Relaxed structures: InAl5PAs5

One point defect at a time was put into InAl5PAs5: In-on-Al antisite (site 3 of 5); As vacancy (site 5 of 5). The perfect cell has 36 atoms. Its lattice was held, and the atoms relaxed.

InAl5PAs5 (Cm), relaxed in r2SCAN (VASP):
{"group": "Cm", "cell": {"a": 17.592, "b": 4.035, "c": 8.081, "beta": 103.3}, "sites": [["Al", "2a", 0.0016, 0, 0.9907], ["Al", "2a", 0.1627, 0.5, 0.8316], ["Al", "2a", 0.3333, 0, 0.672], ["Al", "2a", 0.3372, 0, 0.1631], ["Al", "2a", 0.4986, 0.5, 0.5099], ["As", "2a", 0.0731, 0, 0.2879], ["As", "2a", 0.2524, 0.5, 0.6412], ["As", "2a", 0.2547, 0.5, 0.1122], ["As", "2a", 0.415, 0, 0.4622], ["As", "2a", 0.4202, 0, 0.9551], ["In", "2a", 0.1675, 0.5, 0.3329], ["P", "2a", 0.0839, 0, 0.7912]]}

InAl5PAs5 (Cm), relaxed in PBEsol (GPAW):
{"group": "Cm", "cell": {"a": 17.587, "b": 4.038, "c": 8.081, "beta": 103.3}, "sites": [["Al", "2a", 0.0018, 0, 0.9905], ["Al", "2a", 0.1624, 0.5, 0.8316], ["Al", "2a", 0.3331, 0, 0.6718], ["Al", "2a", 0.3372, 0, 0.1633], ["Al", "2a", 0.4987, 0.5, 0.5102], ["As", "2a", 0.0736, 0, 0.2882], ["As", "2a", 0.252, 0.5, 0.6405], ["As", "2a", 0.2544, 0.5, 0.1125], ["As", "2a", 0.4151, 0, 0.4622], ["As", "2a", 0.4203, 0, 0.9553], ["In", "2a", 0.1675, 0.5, 0.3328], ["P", "2a", 0.084, 0, 0.7911]]}

A neutral In-on-Al antisite (site 3 of 5) in InAl5PAs5 (Cm), 36-atom cell, relaxed in r2SCAN (VASP):
36
Lattice="-1.8553 -4.0355 7.8647 -6.9408 -2.0177 -7.8608 8.796 -6.0532 -0.0039" pbc="T T T"
Al -1.299 -6.04 -6.544
As 2.612 -8.07 -5.605
In -4.61 -4.034 -5.245
As -0.48 -6.044 -4.206
Al 0.875 -8.086 -3.878
Al 0.881 -4.014 -3.87
As -3.687 -4.036 -2.827
Al -2.321 -6.052 -2.575
Al -2.297 -2.035 -2.596
P 1.784 -8.184 -1.664
P 1.788 -3.917 -1.655
P -6.939 -6.058 -1.637
In 3.169 -6.052 -1.321
Al -5.626 -4.062 -1.341
As -1.314 -6.053 -0.353
As -1.342 -2.004 -0.35
As -1.343 -10.102 -0.339
Al 0.018 -8.093 -0.067
Al 0.016 -4.013 -0.064
As -4.518 -4.036 0.849
As -4.52 -8.071 0.893
As 4.317 -6.052 1.02
Al 5.633 -8.088 1.296
Al -3.168 -6.049 1.27
As 0.755 -8.077 2.26
As 0.752 -4.031 2.263
In 2.34 -10.091 2.575
In 2.309 -6.053 2.657
As 6.458 -8.085 3.626
As -2.346 -6.049 3.608
Al -0.964 -4.042 4.012
As 3.355 -10.089 4.947
As 3.251 -6.052 5.068
Al 4.642 -8.055 5.276
Al 1.317 -6.027 6.556
Al -1.815 -4.036 7.794

A neutral In-on-Al antisite (site 3 of 5) in InAl5PAs5 (Cm), 36-atom cell, relaxed in PBEsol (GPAW):
36
Lattice="-1.8553 -4.0385 7.8654 -6.9383 -2.0192 -7.8608 8.7936 -6.0577 -0.0045" pbc="T T T"
Al -1.3 -6.045 -6.544
As 2.622 -8.076 -5.603
In -4.608 -4.037 -5.246
As -0.479 -6.048 -4.206
Al 0.878 -8.09 -3.876
Al 0.884 -4.019 -3.867
As -3.692 -4.039 -2.832
Al -2.325 -6.056 -2.577
Al -2.3 -2.037 -2.597
P 1.79 -8.18 -1.664
P 1.794 -3.93 -1.654
P -6.935 -6.062 -1.637
In 3.168 -6.057 -1.321
Al -5.631 -4.063 -1.342
As -1.313 -6.058 -0.352
As -1.341 -10.11 -0.339
As -1.34 -2.005 -0.349
Al 0.022 -8.097 -0.068
Al 0.02 -4.018 -0.065
As -4.524 -8.078 0.897
As -4.522 -4.04 0.851
As 4.306 -6.056 1.017
Al 5.63 -8.094 1.296
Al -3.169 -6.054 1.27
As 0.765 -8.083 2.262
As 0.76 -4.034 2.266
In 2.34 -10.098 2.574
In 2.307 -6.057 2.657
As 6.457 -8.091 3.626
As -2.344 -6.054 3.608
Al -0.962 -4.045 4.015
As 3.343 -10.097 4.945
As 3.243 -6.057 5.063
Al 4.636 -8.061 5.275
Al 1.311 -6.034 6.557
Al -1.81 -4.039 7.793

A neutral As vacancy (site 5 of 5) in InAl5PAs5 (Cm), 36-atom cell, spin-polarized, relaxed in r2SCAN (VASP):
35
Lattice="-1.8553 -4.0355 7.8647 -6.9408 -2.0177 -7.8608 8.796 -6.0532 -0.0039" pbc="T T T"
Al -1.328 -6.026 -6.569
As 2.724 -7.956 -5.605
In -4.686 -4.033 -5.108
As -0.544 -6.035 -4.206
Al 0.942 -7.988 -3.885
Al 0.975 -4.097 -3.89
As -3.794 -4.025 -2.618
Al -2.388 -1.995 -2.578
Al -2.377 -6.038 -2.518
P 1.799 -8.007 -1.646
P -6.985 -6.079 -1.617
P 1.867 -4.059 -1.635
Al 3.233 -6.06 -1.48
Al -5.814 -4.002 -1.135
As -1.346 -10.089 -0.352
As -1.34 -2.052 -0.357
As -1.429 -6.03 -0.262
Al 0.039 -4.077 -0.055
Al 0.002 -8.034 -0.017
As 4.237 -6.05 0.822
As -4.6 -8.06 0.963
Al 5.807 -7.809 1.372
Al -3.276 -6.014 1.431
In 2.883 -10.197 1.874
As 0.9 -8.276 2.239
As 0.745 -4.067 2.285
In 2.282 -6.13 2.611
As 6.487 -8.051 3.687
As -2.331 -6.123 3.707
Al -0.98 -4.08 4.02
As 3.238 -10.092 4.724
As 3.228 -6.058 5.048
Al 4.571 -8.105 5.278
Al 1.296 -6.061 6.572
Al -1.831 -4.045 7.844

A neutral As vacancy (site 5 of 5) in InAl5PAs5 (Cm), 36-atom cell, spin-polarized, relaxed in PBEsol (GPAW):
35
Lattice="-1.8553 -4.0385 7.8654 -6.9383 -2.0192 -7.8608 8.7936 -6.0577 -0.0045" pbc="T T T"
Al -1.325 -6.04 -6.567
As 2.763 -7.922 -5.595
In -4.689 -4.022 -5.102
As -0.539 -6.038 -4.203
Al 0.952 -7.995 -3.891
Al 0.986 -4.099 -3.891
As -3.803 -4.028 -2.613
Al -2.389 -1.994 -2.575
Al -2.38 -6.043 -2.523
P 1.803 -8.018 -1.638
P -6.989 -6.089 -1.602
P 1.871 -4.059 -1.637
Al 3.232 -6.064 -1.481
Al -5.816 -4.016 -1.112
As -1.343 -10.098 -0.35
As -1.423 -6.03 -0.264
As -1.365 -2.054 -0.339
Al 0.04 -4.064 -0.065
Al 0.008 -8.044 -0.017
Al 0.016 -0.019 0
As 4.244 -6.075 0.817
As -4.601 -8.05 0.976
Al 5.688 -7.988 1.368
Al -3.264 -5.995 1.419
In 2.915 -10.152 1.868
As 0.925 -8.28 2.241
As 0.75 -4.056 2.285
In 2.288 -6.114 2.59
As 6.49 -8.048 3.681
As -2.329 -6.118 3.703
Al -0.98 -4.067 4.03
As 3.231 -10.096 4.691
As 3.223 -6.064 5.033
Al 4.576 -8.112 5.272
Al 1.296 -6.063 6.572
